Monoclinic Si2GeSb4 from first principles

This crystal was built from Si3N4 (P63/m) by replacing N by P, then replacing 33.3% of the Si by Ge in an ordered pattern, then replacing P by Sb.

How was it computed?
The geometry is from PBE (VASP, 500 eV cutoff) under symmetry constraints. Values from the machine-learned potential PET-OMAD-S follow a separate relaxation.

Computing times, on virtual CPUs of a shared server
Method | k-points | One run
PBE (VASP) | 4×4×8 | 3.5 min on 8 CPUs
PET-OMAD-S | n/a | under 1 s on 1 CPU
One run is the wall time to compute the 14-atom cell from scratch, at fixed geometry with those k-points, plus any analysis of its bands, orbitals and charges, which differs between methods.

A machine-learned potential finds that this structure, once disturbed, distorts and gains at least 64 meV per atom. The density of states is a broadened average over interpolated bands, and can be 20% or more from the value at the Fermi level itself.

Where are the atoms?
Monoclinic, P21/m (No. 11), with a = 11.025 Å, b = 4.114 Å, c = 11.120 Å, β = 113.3°
Sb 2e (0.6794, 1/4, 0.3199), 2e (0.4030, 3/4, 0.0520), 2e (0.0451, 1/4, 0.6342), 2e (0.3656, 1/4, 0.4219)
Ge 2e (0.8411, 1/4, 0.1847)
Si 2e (0.2138, 3/4, 0.4206), 2e (0.4163, 1/4, 0.2064)

What does the calculation predict?
Property | Method and value
Formation energy (eV/atom) | PBE gives 0.327, PET-OMAD-S gives 0.345
Volume per atom (Å³) | PBE gives 33.08, PET-OMAD-S gives 31.34
Density of states within 0.4 eV of E_F (states/eV per atom) | PBE gives 0.35

It has no band gap in PBE, and the states at the Fermi level are mainly Sb p.

What is known of its stability?
At 0 K, PET-OMAD-S finds a vibration that is very soft or unstable. In PBE it is unstable against its elements.